Computed properties of In2Ga3N5 (Imm2)

This crystal was derived from In2Ga3As5 (Imm2; itself made from GaAs by substitution) by replacing As by N.

How was it computed?
The geometry is from r2SCAN (our DFT code, 500 eV cutoff) under symmetry constraints. Single-point runs followed with the hybrid HSE06 (our DFT code).

Computing times, on virtual CPUs of a shared AMD EPYC server
Method | k-points | One run
r2SCAN (our DFT code) | 8×8×8 | 75 s on 1 CPU
LAK (VASP) | 8×8×8 | not given
HSE12s (our DFT code) | 4×4×4 | 75 s on 1 CPU
HSE06 (our DFT code) | 4×4×4 | 85 s on 1 CPU
One run is the wall time to compute the 10-atom cell from scratch, at fixed geometry with those k-points, plus any analysis of its bands, orbitals and charges, which differs between methods.

For the thermal conductivity, force constants were fitted to randomly displaced supercells, with k-meshes of their own, for the phonons' Boltzmann equation with three-phonon, four-phonon and isotope scattering. The crystal is perfect, ordered and at its 0 K volume, and conduction and scattering by electrons are left out. With r2SCAN or PBEsol, half of about 90 measured crystals came within a fifth and nine in ten within a factor of 2, not counting the softest and most anharmonic, for which no value is given. A random alloy can conduct several times less than an ordered one, and tens of times less if its masses differ widely. A learned potential lacks long-range dipole forces, and is typically 10 to 25% from DFT.

Where are the atoms?
The crystal is orthorhombic (Imm2). Its primitive cell in POSCAR format:
In2Ga3N5
1.0
-3.3064 0 0
0 0 -4.665
1.6532 -8.3839 -2.3325
Ga N In
3 5 2
Direct
0.4074 0.5903 0.8147
0 0.9949 0
0.5926 0.405 0.1853
0.0906 0.6404 0.1812
0.9094 0.8216 0.8188
0.6914 0.0925 0.3827
0.5 0.2349 0
0.3086 0.4753 0.6173
0.1953 0.8022 0.3907
0.8047 0.1929 0.6093

What does the calculation predict?
Property | Method and value
Band gap (eV) | r2SCAN gives 0.81, HSE06 gives 1.57
Formation energy (eV/atom) | r2SCAN gives −0.376
Volume per atom (Å³) | r2SCAN gives 12.93
Mean lattice thermal conductivity at 300 K (W/(m K)) | r2SCAN gives 56.8

In r2SCAN the gap is nearly direct; the valence edge is mainly N p; the conduction edge is mainly N s, In s and Ga s. The tight-binding model GFN1-xTB disagrees on the volume per atom, giving 14.44 Å³. The machine-learned potential PET-OMat-S disagrees on the formation energy, giving −0.251 eV/atom.

What is known of its stability?
At 0 K, r2SCAN finds no imaginary vibration at the zone centre.